Relaxed structures: Pb3SnS4

One point defect at a time was put into Pb3SnS4: S vacancy (next to 5 Pb and 1 Sn); Sn vacancy; Pb vacancy (site 3 of 3). The perfect cell has 32 atoms. Its lattice was held, and the atoms relaxed.

A neutral S vacancy (next to 5 Pb and 1 Sn) in Pb3SnS4 (P21/m), 32-atom cell, relaxed in r2SCAN:
31
Lattice="0 8.3952 0 7.3465 -4.1976 0.0475 -4.9871 0 -13.8034" pbc="T T T"
S -3.095 5.247 -13.643
Pb -0.721 1.049 -12.073
Pb -0.708 5.247 -12.124
Pb -4.332 3.195 -12.049
Pb -4.332 7.299 -12.049
S -2.05 -0.967 -10.446
S -2.05 3.066 -10.446
S 1.968 1.049 -10.297
S 1.806 5.247 -10.046
Pb -3.052 1.049 -8.697
Pb 4.158 1.049 -8.615
Sn 0.667 -1.17 -8.477
Sn 0.667 3.268 -8.477
S 2.812 -0.945 -6.953
S 2.812 3.044 -6.953
S -0.318 5.247 -6.796
S -0.547 1.049 -6.683
Sn 1.788 1.049 -5.344
Sn 1.648 5.247 -5.12
Pb 5.488 -1.315 -4.9
Pb 5.488 3.414 -4.9
S 0.478 3.249 -3.58
S 0.478 7.245 -3.58
S 4.359 1.049 -3.28
Pb 6.597 -3.148 -1.888
Pb -0.639 5.247 -1.779
Pb 3.137 -0.981 -1.701
Pb 3.137 3.08 -1.701
S 5.394 -1.135 -0.088
S 2.059 1.049 -0.066
S 5.394 3.234 -0.088

A neutral S vacancy (next to 5 Pb and 1 Sn) in Pb3SnS4 (P21/m), 32-atom cell, relaxed in PBEsol:
31
Lattice="0 8.2844 0 7.1857 -4.1422 -0.002 -4.7866 0 -13.5305" pbc="T T T"
Pb -0.601 1.036 -11.853
Pb -4.183 3.094 -11.827
Pb -0.59 5.178 -11.823
Pb -4.183 7.261 -11.827
S -1.77 -1.039 -10.101
S 1.789 1.036 -10.082
S -1.77 3.11 -10.101
S 1.77 5.178 -10.081
Pb 4.195 -3.107 -8.424
Sn 0.611 -1.036 -8.419
Pb 4.187 1.036 -8.412
Sn 0.611 3.107 -8.419
S -0.526 1.036 -6.787
S 2.909 -1.045 -6.738
S 2.909 3.116 -6.738
S -0.512 5.178 -6.635
Sn 1.796 1.036 -5.081
Sn 1.791 5.178 -5.091
Pb 5.369 -1.109 -5.034
Pb 5.369 3.181 -5.034
S 0.619 -1.03 -3.452
S 0.619 3.101 -3.452
S 4.168 1.036 -3.434
Pb 6.521 -3.107 -1.797
Pb 3.03 -1.077 -1.745
Pb 3.03 3.148 -1.745
Pb -0.588 5.178 -1.732
S 1.811 1.036 -0.133
S 5.4 -1.036 -0.02
S 5.4 3.107 -0.02
S 1.786 5.178 -0.002

A neutral S vacancy (next to 5 Pb and 1 Sn) in Pb3SnS4 (P21/m), 32-atom cell, relaxed in HSE06:
31
Lattice="0 8.3926 0 7.3504 -4.1963 0.0579 -5.0091 0 -13.8224" pbc="T T T"
S -3.103 5.245 -13.646
Pb -0.742 5.245 -12.155
Pb -0.759 1.049 -12.087
Pb -4.341 3.205 -12.056
Pb -4.341 7.286 -12.056
S -2.07 -0.963 -10.471
S -2.07 3.061 -10.471
S 1.962 1.049 -10.307
S 1.805 5.245 -10.042
Pb -3.085 1.049 -8.736
Pb 4.126 1.049 -8.626
Sn 0.665 -1.176 -8.475
Sn 0.665 3.274 -8.475
S 2.8 -0.942 -6.974
S 2.8 3.04 -6.974
S -0.318 5.245 -6.802
S -0.553 1.049 -6.668
Sn 1.77 1.049 -5.36
Sn 1.627 5.245 -5.125
Pb 5.503 -1.318 -4.884
Pb 5.503 3.416 -4.884
S 0.465 3.251 -3.584
S 0.465 7.24 -3.584
S 4.372 1.049 -3.254
Pb 6.591 -3.147 -1.88
Pb 3.146 -0.968 -1.683
Pb 6.694 1.049 -1.729
Pb 3.146 3.067 -1.683
S 5.391 -1.139 -0.09
S 2.07 1.049 -0.054
S 5.391 3.237 -0.09

A neutral Sn vacancy in Pb3SnS4 (P21/m), 32-atom cell, relaxed in r2SCAN:
31
Lattice="0 8.3952 0 7.3465 -4.1976 0.0475 -4.9871 0 -13.8034" pbc="T T T"
S -3.189 5.247 -13.745
Pb -0.707 1.049 -12.092
Pb -0.886 5.247 -12.015
Pb 2.916 -1.039 -11.94
Pb 2.916 3.138 -11.94
S 1.861 1.049 -10.402
S -2.016 3.132 -10.409
S -2.016 7.362 -10.409
S 1.889 -3.148 -10.049
Pb -3.056 1.049 -8.781
Pb 4.131 1.049 -8.463
Sn 0.655 -1.154 -8.323
Sn 0.655 3.252 -8.323
S -0.573 5.247 -7.015
S 2.801 -0.822 -6.704
S -0.386 1.049 -6.687
S 2.801 2.921 -6.704
Sn 1.77 1.049 -5.156
Pb -1.815 3.084 -5.127
Pb -1.815 7.41 -5.127
S 0.711 -0.797 -3.697
S 0.711 2.896 -3.697
S 3.963 1.049 -3.649
S 4.475 -3.148 -3.448
Pb -0.548 1.049 -1.868
Pb 3.008 -1.023 -1.793
Pb 3.008 3.122 -1.793
Pb 6.713 1.049 -1.5
S 5.485 -0.952 -0.089
S 2.003 1.049 -0.085
S 5.485 3.051 -0.089

A neutral Sn vacancy in Pb3SnS4 (P21/m), 32-atom cell, relaxed in PBEsol:
31
Lattice="0 8.2844 0 7.1857 -4.1422 -0.002 -4.7866 0 -13.5305" pbc="T T T"
S -2.934 1.036 -13.522
Pb 2.998 -1.028 -11.79
Pb -0.587 1.036 -11.817
Pb 2.998 3.099 -11.79
Pb -0.6 5.178 -11.809
S -1.776 -1.017 -10.129
S 1.773 1.036 -10.117
S -1.776 3.088 -10.129
S 1.768 5.178 -10.043
Pb 4.174 1.036 -8.404
Pb 4.136 -3.107 -8.321
Sn 0.632 -1.087 -8.341
Sn 0.632 3.158 -8.341
S -0.528 5.178 -6.873
S 2.883 -0.965 -6.775
S -0.487 1.036 -6.77
S 2.883 3.036 -6.775
Sn 1.769 1.036 -5.071
Pb -1.786 3.089 -5.082
Pb -1.786 7.267 -5.082
S 0.599 -0.917 -3.466
S 4.137 1.036 -3.458
S 0.599 2.988 -3.466
S 4.292 -3.107 -3.408
Pb 2.986 -1.055 -1.754
Pb 2.986 3.126 -1.754
Pb -0.555 5.178 -1.787
Pb -0.578 1.036 -1.747
S 5.383 -0.972 -0.034
S 5.383 3.043 -0.034
S 1.769 5.178 -0.003

A neutral Sn vacancy in Pb3SnS4 (P21/m), 32-atom cell, relaxed in HSE06:
31
Lattice="0 8.3926 0 7.3504 -4.1963 0.0579 -5.0091 0 -13.8224" pbc="T T T"
S -3.213 5.245 -13.748
Pb -0.734 1.049 -12.12
Pb -0.935 5.245 -12.04
Pb 2.898 -1.025 -11.938
Pb 2.898 3.123 -11.938
S 1.851 1.049 -10.411
S -2.04 3.135 -10.433
S -2.04 7.356 -10.433
S 1.889 -3.147 -10.039
Pb -3.066 1.049 -8.826
Pb 4.108 1.049 -8.457
Sn 0.648 -1.16 -8.323
Sn 0.648 3.258 -8.323
S -0.589 5.245 -7.034
S 2.785 -0.806 -6.7
S -0.387 1.049 -6.676
S 2.785 2.905 -6.7
Sn 1.761 1.049 -5.162
Pb -1.806 3.072 -5.125
Pb -1.806 7.419 -5.125
S 0.711 -0.779 -3.701
S 0.711 2.877 -3.701
S 3.951 1.049 -3.647
S 4.5 -3.147 -3.44
Pb -0.547 1.049 -1.88
Pb 3.01 -1.003 -1.794
Pb 3.01 3.101 -1.794
Pb 6.706 1.049 -1.465
S 5.482 -0.945 -0.082
S 2.018 1.049 -0.093
S 5.482 3.043 -0.082

A neutral Pb vacancy (site 3 of 3) in Pb3SnS4 (P21/m), 32-atom cell, spin-polarized, relaxed in r2SCAN:
31
Lattice="0 8.3952 0 7.3465 -4.1976 0.0475 -4.9871 0 -13.8034" pbc="T T T"
Pb 2.87 -1.048 -12.012
Pb 2.87 3.146 -12.012
Pb -0.697 5.247 -11.979
S 1.619 5.247 -10.38
S 1.903 1.049 -10.318
S -1.844 3.297 -10.081
S -1.844 7.197 -10.081
Pb 4.105 1.049 -8.655
Sn 0.417 -1.058 -8.627
Pb -3.101 1.049 -8.616
Sn 0.417 3.157 -8.627
S -0.751 1.049 -7.046
S -0.254 5.247 -6.763
S 2.977 -1.277 -6.6
S 2.977 3.376 -6.6
Pb 5.45 -1.095 -5.153
Pb 5.45 3.194 -5.153
Sn 1.876 5.247 -5.156
Sn 1.924 1.049 -5.09
S 4.052 5.247 -3.672
S 4.128 1.049 -3.574
S 0.847 3.389 -3.65
S 0.847 7.105 -3.65
Pb 3.014 -1.03 -1.662
Pb 3.014 3.129 -1.662
Pb -0.598 5.247 -1.66
Pb 6.704 -3.148 -1.563
S 1.705 1.049 -0.224
S 1.733 5.247 -0.08
S 5.648 -1.137 -0.002
S 5.648 3.236 -0.002

A neutral Pb vacancy (site 3 of 3) in Pb3SnS4 (P21/m), 32-atom cell, spin-polarized, relaxed in PBEsol:
31
Lattice="0 8.2844 0 7.1857 -4.1422 -0.002 -4.7866 0 -13.5305" pbc="T T T"
S -3.008 5.178 -13.515
Pb 2.985 -1.035 -11.802
Pb 2.985 3.107 -11.802
Pb -0.592 5.178 -11.825
S 1.771 5.178 -10.114
S 1.852 1.036 -10.004
S -1.802 3.193 -10.019
S -1.802 7.163 -10.019
Sn 0.583 -1.005 -8.494
Pb -2.961 1.036 -8.48
Sn 0.583 3.076 -8.494
Pb -2.989 5.178 -8.491
S -0.523 1.036 -6.815
S -0.369 5.178 -6.653
S 2.852 -1.193 -6.61
S 2.852 3.264 -6.61
Sn 1.804 1.036 -5.09
Pb -1.794 3.108 -5.107
Sn 1.793 5.178 -5.097
Pb -1.794 7.248 -5.107
S 0.727 3.28 -3.589
S 3.956 5.178 -3.576
S 0.727 7.075 -3.589
S 4.162 1.036 -3.429
Pb 6.564 1.036 -1.674
Pb 6.595 -3.107 -1.629
Pb 3.004 -1.013 -1.645
Pb 3.004 3.084 -1.645
S 5.46 -1.123 -0.085
S 1.679 1.036 -0.066
S 5.46 3.195 -0.085
